Relaxed structures: Zr3VTe8

Sheets with different numbers of (0001) layers were taken from layered Zr3VTe8, stacked as in the bulk. Each sheet stands free in vacuum, and its atoms and in-plane lattice relaxed.

A sheet of Zr3VTe8 (R-3m), 1 layer, spin-polarized, relaxed in r2SCAN+D3(BJ):
12
Lattice="7.8046 0 0 -3.9023 6.7589 0 0 0 16.6904" pbc="T T F"
Te 1.951 1.126 6.523
Te 5.853 1.207 6.591
Te -0.069 4.466 6.591
Te 3.972 4.466 6.591
Zr 0 0 8.345
Zr 3.902 0 8.345
V -1.951 3.379 8.345
Zr 1.951 3.379 8.345
Te -0.069 2.293 10.1
Te 3.972 2.293 10.1
Te -1.951 5.552 10.1
Te 1.951 5.632 10.168

A sheet of Zr3VTe8 (R-3m), 1 layer, spin-polarized, relaxed in rVV10:
12
Lattice="7.8645 0 0 -3.9323 6.8109 0 0 0 16.6904" pbc="T T F"
Te 1.966 1.135 6.495
Te 5.898 1.222 6.566
Te -0.075 4.497 6.566
Te 4.007 4.497 6.566
Zr 0 0 8.345
Zr 3.932 0 8.345
V -1.966 3.405 8.345
Zr 1.966 3.405 8.345
Te -0.075 2.314 10.124
Te 4.007 2.314 10.124
Te -1.966 5.589 10.124
Te 1.966 5.676 10.196

A sheet of Zr3VTe8 (R-3m), 2 layers, spin-polarized, relaxed in r2SCAN+D3(BJ):
24
Lattice="7.795 0 0 -3.8975 6.7507 0 0 0 23.6504" pbc="T T F"
Te 1.949 1.125 6.494
Te 5.846 1.209 6.567
Te -0.073 4.458 6.567
Te 3.971 4.458 6.567
Zr -0.001 0 8.319
Zr 3.898 0 8.319
V -1.949 3.375 8.336
Zr 1.949 3.376 8.319
Te -0.063 2.286 10.079
Te 3.96 2.286 10.079
Te -1.949 5.553 10.079
Te 1.949 5.626 10.137
Te -1.949 3.375 13.514
Te 1.949 3.448 13.571
Te 0.063 6.714 13.571
Te 3.835 6.714 13.571
Zr -0.001 2.251 15.331
Zr 3.898 2.251 15.331
Zr -1.949 5.625 15.331
V 1.949 5.626 15.314
Te 5.846 1.041 17.083
Te 0.073 4.543 17.083
Te 3.825 4.543 17.083
Te 1.949 1.125 17.157

A sheet of Zr3VTe8 (R-3m), 2 layers, spin-polarized, relaxed in rVV10:
24
Lattice="7.863 0 0 -3.9315 6.8095 0 0 0 23.6504" pbc="T T F"
Te 1.966 1.135 6.464
Te 5.897 1.229 6.543
Te -0.082 4.493 6.543
Te 4.013 4.493 6.543
V -1.966 3.405 8.346
Zr 1.966 3.407 8.315
Zr 0.002 6.809 8.315
Zr 3.93 6.809 8.315
Te -0.066 2.308 10.104
Te 3.998 2.308 10.104
Te -1.966 5.598 10.104
Te 1.966 5.675 10.165
Te -1.966 3.405 13.486
Te 1.966 3.481 13.546
Te 0.066 6.771 13.546
Te 3.865 6.771 13.546
Zr -0.002 2.271 15.336
Zr 3.933 2.271 15.336
Zr -1.966 5.673 15.336
V 1.966 5.675 15.305
Te 5.897 1.041 17.107
Te 0.082 4.587 17.107
Te 3.85 4.587 17.107
Te 1.966 1.135 17.187
